Tetragonal Zr4Nb4Mo from first principles

Zr4Nb4Mo was built from Ta4Nb4Mo (I4/mmm) by replacing Ta by Zr.

Method
r2SCAN: meta-GGA DFT (VASP), gave the structure
PBEsol: plane-wave DFT (VASP), relaxed for itself
PET-OMat-S: machine-learned potential, relaxed for itself

Computing times, on virtual CPUs of a shared Intel Xeon server
Method | k-points | One run
r2SCAN (VASP) | 9×9×9 | not given
r2SCAN (GPAW) | 9×9×9 | 27 min on 8 CPUs
PBEsol (VASP) | 9×9×9 | not given
MS-B86bl (VASP) | 9×9×9 | not given
PET-OMat-S | n/a | under 1 s on 1 CPU
PBEsol+DMFT (w2dynamics) | 10×10×10 | not given
One run is the wall time to compute the 9-atom cell from scratch, at fixed geometry with those k-points, plus any analysis of its bands, orbitals and charges, which differs between methods. DMFT's k-points and times are for primitive cells, which can have fewer atoms, and one run covers its bands and all the iterations of its loop.

The density of states is a broadened average over interpolated bands, and can be 20% or more from the value at the Fermi level itself.

Structure
The crystal is tetragonal, I4/mmm (No. 139), with a = 10.318 Å, c = 3.351 Å. Its sites are Nb 8i (0, 0.3470, 0); Mo 2a (0, 0, 0); Zr 8h (0.3422, 0.3422, 0).

Properties
Property | r2SCAN | PBEsol | PET-OMat-S
Formation energy (eV/atom) | 0.048 | 0.031 | 0.038
Volume per atom (Å³) | 19.82 | 19.09 | 19.99
Density of states at E_F (states/eV per atom) | 1.41 | 1.48 | n/a

It has no band gap in r2SCAN, and the states at the Fermi level are mainly Nb d and Zr d. Dynamical mean-field theory (PBEsol+DMFT in w2dynamics; U = 3.2 eV and J = 0.53 eV on Mo d; U = 3 eV and J = 0.48 eV on Nb d) describes the paramagnet at 600 K. Such results depend on U and J. The paramagnet is a Fermi liquid. It has a mass enhancement of 1.1 and no large unscreened d moment.

Stability
At 0 K, PET-OMat-S finds almost no stiffness against one strain. In r2SCAN it is unstable against its elements.